Relaxed structures: Co7Pd

In Co7Pd, every Pd atom was replaced by Ni, Ag, Ir or Pt. Each began in the structure of Co7Pd, and the atoms and the lattice relaxed within its symmetry.

Co7Pd (P-6m2), spin-polarized, relaxed in r2SCAN (VASP):
{"group": "P-6m2", "cell": {"a": 5.064, "c": 4.066}, "sites": [["Co", "1e", "2/3", "1/3", 0], ["Co", "3j", 0.1732, 0.3463, 0], ["Co", "3k", 0.0006, 0.5003, 0.5], ["Pd", "1b", 0, 0, 0.5]]}

Co7Pd (P-6m2), spin-polarized, relaxed in PBEsol (VASP):
{"group": "P-6m2", "cell": {"a": 5.012, "c": 4.018}, "sites": [["Co", "1e", "2/3", "1/3", 0], ["Co", "3j", 0.1733, 0.3467, 0], ["Co", "3k", 0.0021, 0.5011, 0.5], ["Pd", "1b", 0, 0, 0.5]]}

Co7Ni (P-6m2), spin-polarized, relaxed in PBEsol (VASP):
{"group": "P-6m2", "cell": {"a": 4.908, "c": 3.959}, "sites": [["Co", "1e", "2/3", "1/3", 0], ["Co", "3j", 0.1669, 0.3338, 0], ["Co", "3k", 0.0019, 0.5009, 0.5], ["Ni", "1b", 0, 0, 0.5]]}

Co7Ir (P-6m2), spin-polarized, relaxed in r2SCAN (VASP):
{"group": "P-6m2", "cell": {"a": 5.052, "c": 4.068}, "sites": [["Co", "1e", "2/3", "1/3", 0], ["Co", "3j", 0.1713, 0.3426, 0], ["Co", "3k", 0.5001, 0.0003, 0.5], ["Ir", "1b", 0, 0, 0.5]]}

Co7Ir (P-6m2), spin-polarized, relaxed in PBEsol (VASP):
{"group": "P-6m2", "cell": {"a": 4.998, "c": 4.017}, "sites": [["Co", "1e", "2/3", "1/3", 0], ["Co", "3j", 0.171, 0.3419, 0], ["Co", "3k", 0.5, 0.0001, 0.5], ["Ir", "1b", 0, 0, 0.5]]}

Co7Pt (P-6m2), spin-polarized, relaxed in r2SCAN (VASP):
{"group": "P-6m2", "cell": {"a": 5.081, "c": 4.067}, "sites": [["Co", "1e", "2/3", "1/3", 0], ["Co", "3j", 0.1734, 0.3468, 0], ["Co", "3k", 0.5002, 0.0005, 0.5], ["Pt", "1b", 0, 0, 0.5]]}

Co7Ni (P-6m2), held on the lattice of Co7Pd, spin-polarized, relaxed in r2SCAN (VASP):
{"group": "P-6m2", "cell": {"a": 5.064, "c": 4.066}, "sites": [["Co", "1e", "2/3", "1/3", 0], ["Co", "3j", 0.1672, 0.3344, 0], ["Co", "3k", 0.0006, 0.5003, 0.5], ["Ni", "1b", 0, 0, 0.5]]}

Co7Ni (P-6m2), held on the lattice of Co7Pd, spin-polarized, relaxed in PBEsol (VASP):
{"group": "P-6m2", "cell": {"a": 5.015, "c": 4.02}, "sites": [["Co", "1e", "2/3", "1/3", 0], ["Co", "3j", 0.1671, 0.3341, 0], ["Co", "3k", 0.0023, 0.5012, 0.5], ["Ni", "1b", 0, 0, 0.5]]}
